Relaxed structures: PtSn

A uniaxial stress strained PtSn along [11-20]. Positive strain is tensile. The atoms and the rest of the lattice relaxed, so that the only stress is the imposed one.

PtSn (P63/mmc), -1% uniaxial strain along [11-20], relaxed in PBEsol (VASP):
{"group": "Cmcm", "cell": {"a": 4.084, "b": 7.195, "c": 5.445}, "sites": [["Pt", "4a", 0, 0, 0], ["Sn", "4c", 0, 0.3307, 0.25]]}

PtSn (P63/mmc), -1% uniaxial strain along [11-20], relaxed in optB88-vdW (CP2K):
{"group": "Cmcm", "cell": {"a": 4.194, "b": 7.38, "c": 5.562}, "sites": [["Pt", "4a", 0, 0, 0], ["Sn", "4c", 0, 0.3312, 0.25]]}

PtSn (P63/mmc), -2% uniaxial strain along [11-20], relaxed in PBEsol (VASP):
{"group": "Cmcm", "cell": {"a": 4.042, "b": 7.243, "c": 5.45}, "sites": [["Pt", "4a", 0, 0, 0], ["Sn", "4c", 0, 0.3282, 0.25]]}

PtSn (P63/mmc), -2% uniaxial strain along [11-20], relaxed in optB88-vdW (CP2K):
{"group": "Cmcm", "cell": {"a": 4.152, "b": 7.423, "c": 5.569}, "sites": [["Pt", "4a", 0, 0, 0], ["Sn", "4c", 0, 0.329, 0.25]]}

PtSn (P63/mmc), -3% uniaxial strain along [11-20], relaxed in PBEsol (VASP):
{"group": "Cmcm", "cell": {"a": 4.001, "b": 7.292, "c": 5.455}, "sites": [["Pt", "4a", 0, 0, 0], ["Sn", "4c", 0, 0.3258, 0.25]]}

PtSn (P63/mmc), -3% uniaxial strain along [11-20], relaxed in LDA (GPAW):
{"group": "Cmcm", "cell": {"a": 3.96, "b": 7.219, "c": 5.416}, "sites": [["Pt", "4a", 0, 0, 0], ["Sn", "4c", 0, 0.3259, 0.25]]}

PtSn (P63/mmc), -3% uniaxial strain along [11-20], relaxed in r2SCAN (VASP):
{"group": "Cmcm", "cell": {"a": 4.017, "b": 7.318, "c": 5.496}, "sites": [["Pt", "4a", 0, 0, 0], ["Sn", "4c", 0, 0.3259, 0.25]]}

PtSn (P63/mmc), -3% uniaxial strain along [11-20], relaxed in optB88-vdW (CP2K):
{"group": "Cmcm", "cell": {"a": 4.11, "b": 7.469, "c": 5.576}, "sites": [["Pt", "4a", 0, 0, 0], ["Sn", "4c", 0, 0.3268, 0.25]]}

PtSn (P63/mmc), -3% uniaxial strain along [11-20], other dimensions held, relaxed in PBEsol (VASP):
{"group": "Cmcm", "cell": {"a": 4.001, "b": 7.144, "c": 5.441}, "sites": [["Pt", "4a", 0, 0, 0], ["Sn", "4c", 0, 0.3286, 0.25]]}

PtSn (P63/mmc), -3% uniaxial strain along [11-20], other dimensions held, relaxed in optB88-vdW (CP2K):
{"group": "Cmcm", "cell": {"a": 4.11, "b": 7.338, "c": 5.555}, "sites": [["Pt", "4a", 0, 0, 0], ["Sn", "4c", 0, 0.329, 0.25]]}
